Relaxed structures: In2AlN3

One point defect at a time was put into In2AlN3: Al vacancy (site 1 of 2); Al vacancy (site 2 of 2); Cu interstitial. The perfect cell has 24 atoms. Its lattice was held, and the atoms relaxed.

In2AlN3 (R3), relaxed in r2SCAN:
{"group": "R3", "cell": {"a": 5.868, "c": 16.539}, "sites": [["Al", "3a", 0, 0, 0.3303], ["Al", "3a", 0, 0, 0.6674], ["In", "3a", 0, 0, 0.0009], ["In", "9b", 0.0077, 0.6679, 0.1658], ["N", "3a", 0, 0, 0.2149], ["N", "3a", 0, 0, 0.5538], ["N", "3a", 0, 0, 0.8735], ["N", "9b", 0.0031, 0.6338, 0.034]]}

A neutral Al vacancy (site 1 of 2) in In2AlN3 (R3), 24-atom cell, spin-polarized, relaxed in r2SCAN:
23
Lattice="2.9339 -5.0817 0 2.9339 5.0817 0 0 3.3878 11.0263" pbc="T T T"
N 3.545 -3.232 0.691
N 1.296 -1.454 0.691
N 3.96 -0.396 0.691
In 3.913 -0.052 2.786
In 0.933 1.719 2.786
In 3.957 3.414 2.786
N 2.934 1.694 3.379
N 2.934 5.082 3.605
N 2.934 -1.694 3.684
Al 2.934 -1.694 5.542
In 2.934 1.694 5.506
Al 2.934 5.082 5.485
N 4.017 -0.156 6.057
N 0.791 1.681 6.057
N 3.994 3.556 6.057
In 3.96 0.014 8.23
In 0.966 1.646 8.23
In 3.876 3.422 8.23
N 2.934 -1.694 8.847
N 2.934 1.694 9.023
N 2.934 5.082 9.051
In 2.934 -1.694 10.92
Al 2.934 1.694 10.877

A neutral Al vacancy (site 1 of 2) in In2AlN3 (R3), 24-atom cell, spin-polarized, relaxed in PBEsol:
23
Lattice="2.9299 -5.0748 0 2.9299 5.0748 0 0 3.3832 11.0149" pbc="T T T"
N 3.543 -3.233 0.694
N 1.288 -1.452 0.694
N 3.958 -0.39 0.694
In 3.911 -0.055 2.764
In 0.927 1.715 2.764
In 3.952 3.414 2.764
N 2.93 1.692 3.374
N 2.93 5.075 3.608
N 2.93 -1.692 3.682
Al 2.93 -1.692 5.54
In 2.93 1.692 5.489
Al 2.93 5.075 5.488
N 4.005 -0.149 6.058
N 0.798 1.681 6.058
N 3.986 3.543 6.058
In 3.936 0.016 8.221
In 0.976 1.659 8.221
In 3.879 3.4 8.221
N 2.93 -1.692 8.854
N 2.93 1.692 9.02
N 2.93 5.075 8.978
In 2.93 -1.692 10.937
Al 2.93 1.692 10.894

A neutral Al vacancy (site 2 of 2) in In2AlN3 (R3), 24-atom cell, spin-polarized, relaxed in r2SCAN:
23
Lattice="2.9339 -5.0817 0 2.9339 5.0817 0 0 3.3878 11.0263" pbc="T T T"
In 2.934 5.082 0.269
N 3.579 -0.008 0.511
N 1.137 1.986 0.511
N 4.085 3.104 0.511
N 2.934 5.082 2.549
In 3.798 -0.031 2.668
In 1.008 1.808 2.668
In 3.996 3.305 2.668
N 2.934 1.694 3.464
N 2.934 -1.694 3.651
Al 2.934 -1.694 5.49
In 2.934 1.694 5.539
N 3.618 -0.158 6.276
N 0.988 2.028 6.276
N 4.196 3.212 6.276
In 3.918 -0.023 8.376
In 0.955 1.7 8.376
In 3.929 3.405 8.376
N 2.934 1.694 9.079
N 2.934 5.082 9.11
N 2.934 -1.694 9.17
Al 2.934 1.694 10.956
Al 2.934 5.082 10.993

A neutral Al vacancy (site 2 of 2) in In2AlN3 (R3), 24-atom cell, spin-polarized, relaxed in PBEsol:
23
Lattice="2.9299 -5.0748 0 2.9299 5.0748 0 0 3.3832 11.0149" pbc="T T T"
In 2.93 5.075 0.268
N 3.582 -0.008 0.518
N 1.133 1.977 0.518
N 4.075 3.106 0.518
N 2.93 5.075 2.534
In 3.796 -0.031 2.674
In 1.005 1.803 2.674
In 3.989 3.303 2.674
N 2.93 1.692 3.465
N 2.93 -1.692 3.645
Al 2.93 -1.692 5.5
In 2.93 1.692 5.545
N 3.623 -0.153 6.267
N 0.986 2.013 6.267
N 4.18 3.214 6.267
In 3.913 -0.022 8.343
In 0.955 1.698 8.343
In 3.923 3.399 8.343
N 2.93 1.692 9.071
N 2.93 5.075 9.099
N 2.93 -1.692 9.159
Al 2.93 1.692 10.952
Al 2.93 5.075 10.988

A neutral Cu interstitial in In2AlN3 (R3), 24-atom cell, relaxed in r2SCAN:
25
Lattice="2.9339 -5.0817 0 2.9339 5.0817 0 0 3.3878 11.0263" pbc="T T T"
N 1.219 -1.931 0.582
N 3.617 -0.008 0.567
N 1.193 1.958 0.579
Cu 1.74 0.009 1.13
In 3.923 -0.045 2.818
In 0.91 1.748 2.829
In 3.913 3.369 2.853
N 2.911 1.671 3.475
N 2.915 5.086 3.648
N 2.922 -1.685 3.706
Al 2.924 5.082 5.525
Al 2.934 -1.698 5.573
In 2.926 1.675 5.575
N 4.024 -0.18 6.111
N 0.768 1.677 6.105
N 3.995 3.568 6.072
In 3.869 3.421 8.207
In 3.983 0.006 8.263
In 0.995 1.664 8.256
N 2.92 -1.691 8.883
N 2.968 1.69 9.058
N 2.973 5.092 9.144
Al 3 1.609 10.931
In 5.617 3.402 10.93
Al 3.003 5.188 10.99

A neutral Cu interstitial in In2AlN3 (R3), 24-atom cell, relaxed in PBEsol:
25
Lattice="2.9299 -5.0748 0 2.9299 5.0748 0 0 3.3832 11.0149" pbc="T T T"
N 3.628 -0.01 0.574
N 1.173 1.927 0.586
N 4.129 3.176 0.589
Cu 1.749 0.011 1.13
In 3.917 -0.045 2.813
In 0.908 1.748 2.831
In 3.909 3.364 2.855
N 2.907 1.669 3.471
N 2.911 5.08 3.635
N 2.918 -1.68 3.703
Al 2.92 5.076 5.519
Al 2.931 -1.695 5.576
In 2.923 1.672 5.569
N 4.017 -0.173 6.105
N 0.775 1.674 6.097
N 3.985 3.558 6.065
In 0.997 1.657 8.243
In 3.86 3.415 8.196
In 3.979 0.01 8.251
N 2.919 -1.69 8.857
N 2.964 1.688 9.05
N 2.969 5.085 9.136
Al 2.994 1.603 10.925
In 5.614 3.392 10.902
Al 2.998 5.184 10.986
